Relaxed structures: SmOF

Films of SmOF with (001) faces were cut to different thicknesses. Each has the bulk's composition, and bare surfaces. The in-plane lattice was held at the bulk's, and all atoms relaxed.

The (001) surface of SmOF (Pnma), 3.4 Å film, spin-polarized, relaxed in PBEsol:
6
Lattice="6.1411 0 0 0 3.7032 0 0 0 15.2523" pbc="T T F"
F 0.479 0.926 6.587
O 3.632 2.777 6.761
Sm 4.502 0.926 7.626
Sm 1.64 2.777 7.626
O 2.509 0.926 8.492
F 5.662 2.777 8.666

The (001) surface of SmOF (Pnma), 3.4 Å film, spin-polarized, relaxed in r2SCAN:
6
Lattice="6.244 0 0 0 3.7452 0 0 0 15.2523" pbc="T T F"
F 0.509 0.936 6.658
O 3.651 2.809 6.711
Sm 4.554 0.936 7.547
Sm 1.69 2.809 7.705
O 2.593 0.936 8.542
F 5.735 2.809 8.594

The (001) surface of SmOF (Pnma), 6.8 Å film, spin-polarized, relaxed in PBEsol:
12
Lattice="6.1411 0 0 0 3.7032 0 0 0 18.6666" pbc="T T F"
F 0.309 0.926 6.41
O 3.778 2.777 6.967
Sm 1.638 2.777 7.201
Sm 4.522 0.926 7.998
O 2.195 0.926 8.354
F 5.981 2.777 8.589
F 2.91 2.777 10.078
O 5.265 0.926 10.312
Sm 1.452 0.926 10.669
Sm 4.709 2.777 11.466
O 0.708 2.777 11.7
F 3.38 0.926 12.256

The (001) surface of SmOF (Pnma), 10.2 Å film, spin-polarized, relaxed in PBEsol:
18
Lattice="6.1411 0 0 0 3.7032 0 0 0 22.0808" pbc="T T F"
F 0.394 0.926 6.322
Sm 1.687 2.777 7.064
O 3.884 2.777 7.073
O 2.225 0.926 8.238
Sm 4.496 0.926 8.174
F 0.096 2.777 8.724
F 3.143 2.777 9.945
Sm 1.398 0.926 10.419
O 5.252 0.926 10.443
O 0.889 2.777 11.638
Sm 4.743 2.777 11.662
F 2.998 0.926 12.136
F 6.045 0.926 13.357
O 3.916 2.777 13.843
Sm 1.645 2.777 13.907
O 2.257 0.926 15.008
Sm 4.454 0.926 15.017
F 5.747 2.777 15.759
